CsKAgBiI4Br2 (I-4m2)

This crystal was modelled from Cs2AgBiBr6 (Fm-3m) by replacing 50% of the Cs by K in an ordered pattern, then replacing 66.7% of the Br by I in an ordered pattern.

The geometry is from PBEsol (VASP, 450 eV cutoff) under symmetry constraints. Single-point runs followed with the hybrid HSE06@PBE (GPAW). Values from the machine-learned potential PET-OMAD-S follow a separate relaxation.

Computing times, on virtual CPUs of a shared server
Method | k-points | One run
PBEsol (VASP) | 4×4×4 | not given
r2SCAN+D3(BJ) (GPAW) | 4×4×4 | 6.8 min on 4 CPUs
HSE06@PBE (GPAW) | 2×2×2 | 77 s on 4 CPUs
PET-OMAD-S | n/a | under 1 s on 1 CPU
One run is the wall time to compute the 10-atom cell from scratch, at fixed geometry with those k-points, plus any analysis of its bands, orbitals and charges, which differs between methods.

A machine-learned potential finds that this structure, once disturbed, distorts and gains at least 33 meV per atom. Spin-orbit coupling is left out of the properties listed below, though the crystal holds Bi and I. The formation energy's elemental references include the Br2 molecule and the I2 molecule.

data_CsKAgBiI4Br2
_symmetry_space_group_name_H-M 'I-4m2'
_symmetry_Int_Tables_number 119
_cell_length_a 8.418
_cell_length_b 8.418
_cell_length_c 11.181
_cell_angle_alpha 90
_cell_angle_beta 90
_cell_angle_gamma 90
loop_
_atom_site_label
_atom_site_fract_x
_atom_site_fract_y
_atom_site_fract_z
I1 0.256 0.256 0
Br1 0 0 0.2535
Ag1 0 0 0.5
K1 0.5 0 0.25
Cs1 0 0.5 0.25
Bi1 0 0 0

Property | Method and value
Band gap (eV) | PBEsol gives 0.73, HSE06@PBE gives 1.47
Formation energy (eV/atom) | PBEsol gives −1.058, PET-OMAD-S gives −1.026
Volume per atom (Å³) | PBEsol gives 39.62, PET-OMAD-S gives 39.55
Harmonic-mean electron mass (m_e) | PBEsol gives 0.225
Harmonic-mean hole mass (m_e) | PBEsol gives 0.30

In PBEsol the gap is indirect; the valence edge is mainly I p and Ag d; the conduction edge is mainly Bi p and Ag s.

At 0 K, PET-OMAD-S finds it unstable, with imaginary vibration at the zone centre (down to 41i cm⁻¹).